Relaxed structures: TaN

In TaN, one Ta atom in 18 was replaced by Zr, Hf or Bi. All runs used one cell of 36 atoms, in which the atoms and the lattice relaxed.

Zr substituting for Ta in TaN (P-6m2), 1 in 18, relaxed in r2SCAN (VASP):
{"group": "R3m", "cell": {"a": 8.849, "c": 17.356}, "sites": [["N", "9b", 0.107, 0.5535, 0.8351], ["N", "9b", 0.107, 0.5535, 0.6649], ["N", "9b", 0.1109, 0.2217, 0.5002], ["N", "9b", 0.1109, 0.2219, 0.6667], ["N", "9b", 0.111, 0.5555, 0.4999], ["N", "9b", 0.111, 0.5555, 0.9999], ["Ta", "3a", 0, 0, 0.2501], ["Ta", "3a", 0, 0, 0.4167], ["Ta", "3a", 0, 0, 0.5835], ["Ta", "3a", 0, 0, 0.7501], ["Ta", "3a", 0, 0, 0.9164], ["Ta", "18c", 0.0002, 0.3338, 0.9167], ["Ta", "18c", 0.0002, 0.3347, 0.0833], ["Zr", "3a", 0, 0, 0.0833]]}

Zr substituting for Ta in TaN (P-6m2), 1 in 18, relaxed in PBE (VASP):
{"group": "R3m", "cell": {"a": 8.882, "c": 17.419}, "sites": [["N", "9b", 0.107, 0.5535, 0.835], ["N", "9b", 0.107, 0.5535, 0.665], ["N", "9b", 0.1109, 0.2217, 0.5003], ["N", "9b", 0.1109, 0.5555, 0.4999], ["N", "9b", 0.111, 0.2219, 0.6667], ["N", "9b", 0.1111, 0.5555, 0.9998], ["Ta", "3a", 0, 0, 0.25], ["Ta", "3a", 0, 0, 0.4167], ["Ta", "3a", 0, 0, 0.5835], ["Ta", "3a", 0, 0, 0.7501], ["Ta", "3a", 0, 0, 0.9165], ["Ta", "18c", 0.0001, 0.3338, 0.9167], ["Ta", "18c", 0.0003, 0.3347, 0.0833], ["Zr", "3a", 0, 0, 0.0833]]}

Hf substituting for Ta in TaN (P-6m2), 1 in 18, relaxed in r2SCAN (VASP):
{"group": "R3m", "cell": {"a": 8.84, "c": 17.348}, "sites": [["Hf", "3a", 0, 0, 0.0833], ["N", "9b", 0.1091, 0.5545, 0.8345], ["N", "9b", 0.1091, 0.5546, 0.6654], ["N", "9b", 0.1109, 0.2217, 0.5002], ["N", "9b", 0.111, 0.2219, 0.6667], ["N", "9b", 0.111, 0.5555, 0.4999], ["N", "9b", 0.1111, 0.2222, 0.3332], ["Ta", "3a", 0, 0, 0.2501], ["Ta", "3a", 0, 0, 0.4167], ["Ta", "3a", 0, 0, 0.5835], ["Ta", "3a", 0, 0, 0.75], ["Ta", "3a", 0, 0, 0.9165], ["Ta", "18c", 0.0001, 0.3331, 0.25], ["Ta", "18c", 0.001, 0.3334, 0.4167]]}

Hf substituting for Ta in TaN (P-6m2), 1 in 18, relaxed in PBE (VASP):
{"group": "R3m", "cell": {"a": 8.875, "c": 17.413}, "sites": [["Hf", "3a", 0, 0, 0.0833], ["N", "9b", 0.1088, 0.5544, 0.8346], ["N", "9b", 0.1089, 0.5544, 0.6654], ["N", "9b", 0.1109, 0.2217, 0.5003], ["N", "9b", 0.111, 0.5555, 0.4999], ["N", "9b", 0.111, 0.222, 0.6667], ["N", "9b", 0.1111, 0.2222, 0.3332], ["Ta", "3a", 0, 0, 0.25], ["Ta", "3a", 0, 0, 0.4167], ["Ta", "3a", 0, 0, 0.5835], ["Ta", "3a", 0, 0, 0.75], ["Ta", "3a", 0, 0, 0.9165], ["Ta", "18c", 0, 0.3343, 0.0833], ["Ta", "18c", 0.0002, 0.3331, 0.25]]}

Bi substituting for Ta in TaN (P-6m2), 1 in 18, relaxed in r2SCAN (VASP):
{"group": "R3m", "cell": {"a": 8.871, "c": 17.521}, "sites": [["Bi", "3a", 0, 0, 0.0831], ["N", "9b", 0.0954, 0.5477, 0.841], ["N", "9b", 0.0954, 0.5477, 0.6587], ["N", "9b", 0.1096, 0.5548, 0.0013], ["N", "9b", 0.1101, 0.5551, 0.4986], ["N", "9b", 0.111, 0.2219, 0.6678], ["N", "9b", 0.111, 0.222, 0.499], ["Ta", "3a", 0, 0, 0.252], ["Ta", "3a", 0, 0, 0.4169], ["Ta", "3a", 0, 0, 0.5836], ["Ta", "3a", 0, 0, 0.7498], ["Ta", "3a", 0, 0, 0.9143], ["Ta", "18c", 0.001, 0.3355, 0.0834], ["Ta", "18c", 0.0016, 0.3342, 0.2501]]}

Bi substituting for Ta in TaN (P-6m2), 1 in 18, relaxed in PBE (VASP):
{"group": "R3m", "cell": {"a": 8.91, "c": 17.581}, "sites": [["Bi", "3a", 0, 0, 0.0831], ["N", "9b", 0.0947, 0.5474, 0.6588], ["N", "9b", 0.0948, 0.5474, 0.841], ["N", "9b", 0.1097, 0.5549, 0.0012], ["N", "9b", 0.1103, 0.5552, 0.4987], ["N", "9b", 0.1108, 0.2216, 0.6677], ["N", "9b", 0.111, 0.2219, 0.4991], ["Ta", "3a", 0, 0, 0.2519], ["Ta", "3a", 0, 0, 0.4168], ["Ta", "3a", 0, 0, 0.5836], ["Ta", "3a", 0, 0, 0.7499], ["Ta", "3a", 0, 0, 0.9145], ["Ta", "18c", 0.0008, 0.3355, 0.0834], ["Ta", "18c", 0.0017, 0.3343, 0.2501]]}
